Relaxed structures: HfTi4C2N3

One point defect at a time was put into HfTi4C2N3: N-on-C antisite; N vacancy (next to 1 Hf and 5 Ti); N vacancy (next to 2 Hf and 4 Ti). The perfect cell has 30 atoms. Its lattice was held, and the atoms relaxed.

HfTi4C2N3 (C2/m), relaxed in PBEsol:
{"group": "C2/m", "cell": {"a": 9.631, "b": 4.307, "c": 6.808, "beta": 134.78}, "sites": [["C", "4i", 0.193, 0, 0.0917], ["Hf", "2d", 0, 0.5, 0.5], ["N", "2c", 0, 0, 0.5], ["N", "4i", 0.1013, 0.5, 0.2971], ["Ti", "4i", 0.0999, 0, 0.2923], ["Ti", "4i", 0.1998, 0.5, 0.0991]]}

A neutral N-on-C antisite in HfTi4C2N3 (C2/m), 30-atom cell, relaxed in r2SCAN:
30
Lattice="-4.8599 0 -4.8393 4.8816 0 -4.861 0.0108 -6.4996 -4.8502" pbc="T T T"
C 0.474 -4.337 -11.133
Ti -1.39 -4.331 -10.144
Ti 1.434 -4.328 -9.258
N -3.409 -4.342 -9.226
N 1.462 -2.158 -9.237
C -0.434 -4.33 -8.27
N -0.441 0 -8.276
Ti 4.411 -4.31 -8.241
Ti -0.459 -2.19 -8.23
Hf -2.42 -4.333 -7.27
N 2.464 -4.338 -7.284
N -2.407 -2.162 -7.273
Hf 2.45 -2.166 -7.281
N 2.442 0 -7.271
Ti 0.492 -4.329 -6.309
Ti -4.379 -2.17 -6.298
C 0.463 -2.162 -6.283
Ti 0.497 0 -6.288
N -1.436 -4.342 -5.304
Ti -1.401 -2.168 -5.294
N 3.434 -2.158 -5.315
N -1.444 0 -5.317
Ti 3.486 0 -5.322
Ti 1.423 -2.171 -4.408
Ti -3.444 0 -4.413
N 1.464 0 -4.402
C -0.445 -2.17 -3.42
Ti -0.477 0 -3.379
Hf 2.433 0 -2.441
C 0.462 0 -1.43

A neutral N-on-C antisite in HfTi4C2N3 (C2/m), 30-atom cell, relaxed in PBEsol:
30
Lattice="-4.8226 0 -4.8055 4.8429 0 -4.8258 0.0102 -6.4609 -4.8156" pbc="T T T"
C 0.465 -4.311 -11.053
Ti -1.394 -4.306 -10.077
N -3.385 -4.314 -9.166
Ti 1.434 -4.303 -9.186
N 1.448 -2.147 -9.176
C -0.427 -4.304 -8.212
Ti 4.375 -4.29 -8.189
Ti -0.458 -2.171 -8.179
N -0.432 0 -8.216
Hf -2.401 -4.308 -7.218
N 2.441 -4.311 -7.231
N -2.392 -2.15 -7.221
Hf 2.431 -2.153 -7.228
N 2.423 0 -7.22
Ti 0.49 -4.305 -6.26
Ti -4.343 -2.156 -6.25
C 0.455 -2.15 -6.237
Ti 0.49 0 -6.244
N -1.422 -4.314 -5.263
Ti -1.404 -2.155 -5.261
N 3.41 -2.147 -5.273
N -1.43 0 -5.273
Ti 3.442 0 -5.285
Ti 1.424 -2.158 -4.37
Ti -3.409 0 -4.371
N 1.448 0 -4.374
C -0.437 -2.157 -3.396
Ti -0.473 0 -3.363
Hf 2.419 0 -2.423
C 0.453 0 -1.419

A neutral N vacancy (next to 1 Hf and 5 Ti) in HfTi4C2N3 (C2/m), 30-atom cell, relaxed in r2SCAN:
29
Lattice="-4.8599 0 -4.8393 4.8816 0 -4.861 0.0108 -6.4996 -4.8502" pbc="T T T"
C 0.484 -4.345 -11.117
Ti -1.365 -4.327 -10.144
N -3.398 -4.333 -9.233
Ti 1.457 -4.202 -9.241
N 1.473 -2.166 -9.244
C -0.426 -4.345 -8.27
Ti 4.382 -4.326 -8.259
C -0.434 0 -8.257
Ti -0.488 -2.174 -8.248
N 2.448 -4.335 -7.291
N -2.422 -2.164 -7.28
Hf 2.449 -2.171 -7.251
Hf -2.421 -4.329 -7.24
Hf -2.415 0 -7.227
Ti 0.469 0 -6.394
Ti 0.494 -4.332 -6.341
Ti -4.376 -2.167 -6.33
C 0.473 -2.155 -6.267
N -1.442 -4.341 -5.3
Ti -1.375 -2.172 -5.294
N 3.429 -2.158 -5.311
N -1.442 0 -5.329
Ti 3.535 0 -5.327
Ti 1.446 -2.297 -4.39
Ti -3.437 0 -4.391
C -0.437 -2.154 -3.42
Ti -0.578 0 -3.359
N -2.423 0 -2.415
C 0.447 0 -1.433

A neutral N vacancy (next to 1 Hf and 5 Ti) in HfTi4C2N3 (C2/m), 30-atom cell, relaxed in PBEsol:
29
Lattice="-4.8226 0 -4.8055 4.8429 0 -4.8258 0.0102 -6.4609 -4.8156" pbc="T T T"
C 0.474 -4.319 -11.038
Ti -1.37 -4.303 -10.079
N -3.376 -4.307 -9.173
Ti 1.453 -4.174 -9.171
N 1.457 -2.154 -9.183
C -0.419 -4.321 -8.212
Ti 4.347 -4.302 -8.202
Ti -0.486 -2.159 -8.192
C -0.426 0 -8.197
Hf -2.403 -4.303 -7.19
N 2.428 -4.311 -7.239
N -2.405 -2.15 -7.229
Hf 2.43 -2.157 -7.2
Hf -2.397 0 -7.179
Ti 0.491 -4.307 -6.289
Ti -4.341 -2.153 -6.279
Ti 0.466 0 -6.341
C 0.464 -2.142 -6.223
N -1.429 -4.317 -5.257
Ti -1.38 -2.158 -5.264
N 3.404 -2.144 -5.268
N -1.429 0 -5.29
Ti 3.499 0 -5.294
Ti 1.443 -2.287 -4.355
Ti -3.398 0 -4.353
C -0.429 -2.14 -3.396
Ti -0.575 0 -3.338
N -2.405 0 -2.397
C 0.439 0 -1.423

A neutral N vacancy (next to 2 Hf and 4 Ti) in HfTi4C2N3 (C2/m), 30-atom cell, relaxed in r2SCAN:
{"group": "C2/m", "cell": {"a": 9.7, "b": 12.999, "c": 6.858, "beta": 134.75}, "sites": [["C", "4i", 0.1926, 0, 0.0909], ["C", "8j", 0.1941, 0.3337, 0.0932], ["Hf", "2d", 0, 0.5, 0.5], ["Hf", "4h", 0, 0.1687, 0.5], ["N", "4h", 0, 0.3312, 0.5], ["N", "4i", 0.1018, 0.5, 0.2981], ["N", "8j", 0.1017, 0.166, 0.2979], ["Ti", "4i", 0.1063, 0, 0.2905], ["Ti", "4i", 0.1827, 0.5, 0.0762], ["Ti", "8j", 0.1015, 0.3316, 0.2913], ["Ti", "8j", 0.1985, 0.1671, 0.0944]]}

A neutral N vacancy (next to 2 Hf and 4 Ti) in HfTi4C2N3 (C2/m), 30-atom cell, relaxed in PBEsol:
{"group": "C2/m", "cell": {"a": 9.631, "b": 12.922, "c": 6.808, "beta": 134.78}, "sites": [["C", "4i", 0.1921, 0, 0.0895], ["C", "8j", 0.1936, 0.3337, 0.0923], ["Hf", "2d", 0, 0.5, 0.5], ["Hf", "4h", 0, 0.1684, 0.5], ["N", "4h", 0, 0.331, 0.5], ["N", "4i", 0.1021, 0.5, 0.2976], ["N", "8j", 0.1018, 0.1659, 0.2972], ["Ti", "4i", 0.1072, 0, 0.2919], ["Ti", "4i", 0.1825, 0.5, 0.0764], ["Ti", "8j", 0.1022, 0.3318, 0.294], ["Ti", "8j", 0.198, 0.1671, 0.0946]]}
